Relaxed structures: Hf3ZrSe8

Biaxial strain was applied to Hf3ZrSe8 in the (100) plane. Positive strain is tensile. Indices refer to the conventional cell of the ordered crystal (C2/m). On the hexagonal axes of the simpler crystal in which Zr and Hf aren't told apart, (100) is of the type {0001}. The atoms and the rest of the lattice relaxed, so that the only stress is the imposed one.

Hf3ZrSe8 (C2/m), -2% biaxial strain in the (100) plane, relaxed in r2SCAN+D3(BJ) (VASP):
{"group": "C2/m", "cell": {"a": 12.489, "b": 7.361, "c": 6.37, "beta": 90.01}, "sites": [["Hf", "2c", 0, 0, 0.5], ["Hf", "4g", 0, 0.2497, 0], ["Se", "4i", 0.1267, 0, 0.1671], ["Se", "4i", 0.1274, 0.5, 0.1633], ["Se", "8j", 0.1275, 0.2477, 0.6681], ["Zr", "2d", 0, 0.5, 0.5]]}

Hf3ZrSe8 (C2/m), -2% biaxial strain in the (100) plane, relaxed in PBE+D3(BJ) (VASP):
{"group": "C2/m", "cell": {"a": 12.228, "b": 7.295, "c": 6.31, "beta": 90.01}, "sites": [["Hf", "2c", 0, 0, 0.5], ["Hf", "4g", 0, 0.2499, 0], ["Se", "4i", 0.1322, 0, 0.1669], ["Se", "4i", 0.1327, 0.5, 0.1639], ["Se", "8j", 0.1329, 0.2482, 0.6677], ["Zr", "2d", 0, 0.5, 0.5]]}

Hf3ZrSe8 (C2/m), -1% biaxial strain in the (100) plane, relaxed in r2SCAN+D3(BJ) (VASP):
{"group": "C2/m", "cell": {"a": 12.437, "b": 7.436, "c": 6.435, "beta": 90.01}, "sites": [["Hf", "2c", 0, 0, 0.5], ["Hf", "4g", 0, 0.2497, 0], ["Se", "4i", 0.126, 0, 0.1671], ["Se", "4i", 0.1266, 0.5, 0.1632], ["Se", "8j", 0.1267, 0.2477, 0.6681], ["Zr", "2d", 0, 0.5, 0.5]]}

Hf3ZrSe8 (C2/m), -1% biaxial strain in the (100) plane, relaxed in PBE+D3(BJ) (VASP):
{"group": "C2/m", "cell": {"a": 12.186, "b": 7.37, "c": 6.374, "beta": 90.01}, "sites": [["Hf", "2c", 0, 0, 0.5], ["Hf", "4g", 0, 0.2498, 0], ["Se", "4i", 0.1312, 0, 0.167], ["Se", "4i", 0.1317, 0.5, 0.1638], ["Se", "8j", 0.1318, 0.2481, 0.6678], ["Zr", "2d", 0, 0.5, 0.5]]}

Hf3ZrSe8 (C2/m), +1% biaxial strain in the (100) plane, relaxed in r2SCAN+D3(BJ) (VASP):
{"group": "C2/m", "cell": {"a": 12.327, "b": 7.586, "c": 6.565, "beta": 90.01}, "sites": [["Hf", "2c", 0, 0, 0.5], ["Hf", "4g", 0, 0.2496, 0], ["Se", "4i", 0.1245, 0, 0.1671], ["Se", "4i", 0.1251, 0.5, 0.1631], ["Se", "8j", 0.1252, 0.2476, 0.6682], ["Zr", "2d", 0, 0.5, 0.5]]}

Hf3ZrSe8 (C2/m), +1% biaxial strain in the (100) plane, relaxed in PBE+D3(BJ) (VASP):
{"group": "C2/m", "cell": {"a": 12.092, "b": 7.519, "c": 6.503, "beta": 90.01}, "sites": [["Hf", "2c", 0, 0, 0.5], ["Hf", "4g", 0, 0.2498, 0], ["Se", "4i", 0.1296, 0, 0.167], ["Se", "4i", 0.1301, 0.5, 0.1637], ["Se", "8j", 0.1301, 0.2481, 0.6678], ["Zr", "2d", 0, 0.5, 0.5]]}

Hf3ZrSe8 (C2/m), +2% biaxial strain in the (100) plane, relaxed in r2SCAN+D3(BJ) (VASP):
{"group": "C2/m", "cell": {"a": 12.267, "b": 7.661, "c": 6.63, "beta": 90.01}, "sites": [["Hf", "2c", 0, 0, 0.5], ["Hf", "4g", 0, 0.2496, 0], ["Se", "4i", 0.1238, 0, 0.1671], ["Se", "4i", 0.1243, 0.5, 0.163], ["Se", "8j", 0.1244, 0.2475, 0.6682], ["Zr", "2d", 0, 0.5, 0.5]]}

Hf3ZrSe8 (C2/m), +2% biaxial strain in the (100) plane, relaxed in PBE+D3(BJ) (VASP):
{"group": "C2/m", "cell": {"a": 12.041, "b": 7.593, "c": 6.567, "beta": 90.01}, "sites": [["Hf", "2c", 0, 0, 0.5], ["Hf", "4g", 0, 0.2498, 0], ["Se", "4i", 0.1288, 0, 0.167], ["Se", "4i", 0.1292, 0.5, 0.1637], ["Se", "8j", 0.1293, 0.248, 0.6679], ["Zr", "2d", 0, 0.5, 0.5]]}

Hf3ZrSe8 (C2/m), +2% biaxial strain in the (100) plane, other dimensions held, relaxed in r2SCAN+D3(BJ) (VASP):
{"group": "C2/m", "cell": {"a": 12.383, "b": 7.661, "c": 6.63, "beta": 90.01}, "sites": [["Hf", "2c", 0, 0, 0.5], ["Hf", "4g", 0, 0.2496, 0], ["Se", "4i", 0.1228, 0, 0.1671], ["Se", "4i", 0.1233, 0.5, 0.163], ["Se", "8j", 0.1234, 0.2475, 0.6682], ["Zr", "2d", 0, 0.5, 0.5]]}

Hf3ZrSe8 (C2/m), +2% biaxial strain in the (100) plane, other dimensions held, relaxed in PBE+D3(BJ) (VASP):
{"group": "C2/m", "cell": {"a": 12.14, "b": 7.593, "c": 6.567, "beta": 90.01}, "sites": [["Hf", "2c", 0, 0, 0.5], ["Hf", "4g", 0, 0.2498, 0], ["Se", "4i", 0.1279, 0, 0.167], ["Se", "4i", 0.1284, 0.5, 0.1637], ["Se", "8j", 0.1284, 0.248, 0.6679], ["Zr", "2d", 0, 0.5, 0.5]]}
